Relaxed structures: Ta3CN2

In Ta3CN2, every Ta atom was replaced by Nb or Ru. Each began in the structure of Ta3CN2, and the atoms and the lattice relaxed within its symmetry.

Ta3CN2 (Amm2), relaxed in vdW-DF2 (VASP):
{"group": "Amm2", "cell": {"a": 2.988, "b": 9.406, "c": 5.332}, "sites": [["C", "2a", 0, 0, 0.6114], ["N", "4d", 0, 0.1943, 0.1913], ["Ta", "2a", 0, 0, 0.0069], ["Ta", "4e", 0.5, 0.1647, 0.4996]]}

Ta3CN2 (Amm2), relaxed in HSE06 (our DFT code):
{"group": "Amm2", "cell": {"a": 2.919, "b": 9.158, "c": 5.174}, "sites": [["C", "2a", 0, 0, 0.6081], ["N", "4d", 0, 0.1959, 0.1927], ["Ta", "2a", 0, 0, 0.008], ["Ta", "4e", 0.5, 0.1656, 0.4992]]}

Ta3CN2 (Amm2), relaxed in rev-vdW-DF2 (CP2K):
{"group": "Amm2", "cell": {"a": 2.917, "b": 9.167, "c": 5.183}, "sites": [["C", "2a", 0, 0, 0.6073], ["N", "4d", 0, 0.1961, 0.1931], ["Ta", "2a", 0, 0, 0.0077], ["Ta", "4e", 0.5, 0.1656, 0.4994]]}

Nb3CN2 (Amm2), relaxed in vdW-DF2 (VASP):
{"group": "Amm2", "cell": {"a": 2.984, "b": 9.418, "c": 5.346}, "sites": [["C", "2a", 0, 0, 0.6125], ["N", "4d", 0, 0.1935, 0.1911], ["Nb", "2a", 0, 0, 0.0066], ["Nb", "4e", 0.5, 0.1658, 0.4994]]}

Nb3CN2 (Amm2), relaxed in HSE06 (our DFT code):
{"group": "Amm2", "cell": {"a": 2.913, "b": 9.151, "c": 5.18}, "sites": [["C", "2a", 0, 0, 0.6092], ["N", "4d", 0, 0.1951, 0.1926], ["Nb", "2a", 0, 0, 0.0076], ["Nb", "4e", 0.5, 0.1664, 0.499]]}

Nb3CN2 (Amm2), relaxed in rev-vdW-DF2 (CP2K):
{"group": "Amm2", "cell": {"a": 2.923, "b": 9.213, "c": 5.222}, "sites": [["C", "2a", 0, 0, 0.6087], ["N", "4d", 0, 0.1952, 0.1929], ["Nb", "2a", 0, 0, 0.0067], ["Nb", "4e", 0.5, 0.1663, 0.4994]]}

Ru3CN2 (Amm2), unstable to distortion according to a learned potential, relaxed in vdW-DF2 (VASP):
{"group": "Amm2", "cell": {"a": 2.826, "b": 10.054, "c": 5.078}, "sites": [["C", "2a", 0, 0, 0.6298], ["N", "4d", 0, 0.1719, 0.1884], ["Ru", "2a", 0, 0, 0.0118], ["Ru", "4e", 0.5, 0.143, 0.4908]]}

Ru3CN2 (Amm2), unstable to distortion according to a learned potential, relaxed in HSE06 (our DFT code):
{"group": "Amm2", "cell": {"a": 2.723, "b": 9.932, "c": 4.719}, "sites": [["C", "2a", 0, 0, 0.6149], ["N", "4d", 0, 0.1723, 0.1876], ["Ru", "2a", 0, 0, 0.013], ["Ru", "4e", 0.5, 0.1413, 0.4985]]}

Ru3CN2 (Amm2), unstable to distortion according to a learned potential, relaxed in rev-vdW-DF2 (CP2K):
{"group": "Amm2", "cell": {"a": 2.721, "b": 9.662, "c": 4.864}, "sites": [["C", "2a", 0, 0, 0.6331], ["N", "4d", 0, 0.1864, 0.1744], ["Ru", "2a", 0, 0, 0.0244], ["Ru", "4e", 0.5, 0.1508, 0.4968]]}

Ru3CN2 (Amm2), held on the lattice of Ta3CN2, relaxed in vdW-DF2 (VASP):
{"group": "Amm2", "cell": {"a": 2.988, "b": 9.406, "c": 5.332}, "sites": [["C", "2a", 0, 0, 0.6295], ["N", "4d", 0, 0.1683, 0.2023], ["Ru", "2a", 0, 0, 0.0013], ["Ru", "4e", 0.5, 0.1469, 0.4823]]}

Ru3CN2 (Amm2), held on the lattice of Ta3CN2, relaxed in HSE06 (our DFT code):
{"group": "Amm2", "cell": {"a": 2.918, "b": 9.158, "c": 5.174}, "sites": [["C", "2a", 0, 0, 0.6176], ["N", "4d", 0, 0.1631, 0.2096], ["Ru", "2a", 0, 0, 0], ["Ru", "4e", 0.5, 0.1451, 0.4816]]}

Ru3CN2 (Amm2), held on the lattice of Ta3CN2, relaxed in rev-vdW-DF2 (CP2K):
{"group": "Amm2", "cell": {"a": 2.917, "b": 9.167, "c": 5.183}, "sites": [["C", "2a", 0, 0, 0.6289], ["N", "4d", 0, 0.18, 0.1885], ["Ru", "2a", 0, 0, 0.0081], ["Ru", "4e", 0.5, 0.1501, 0.4931]]}
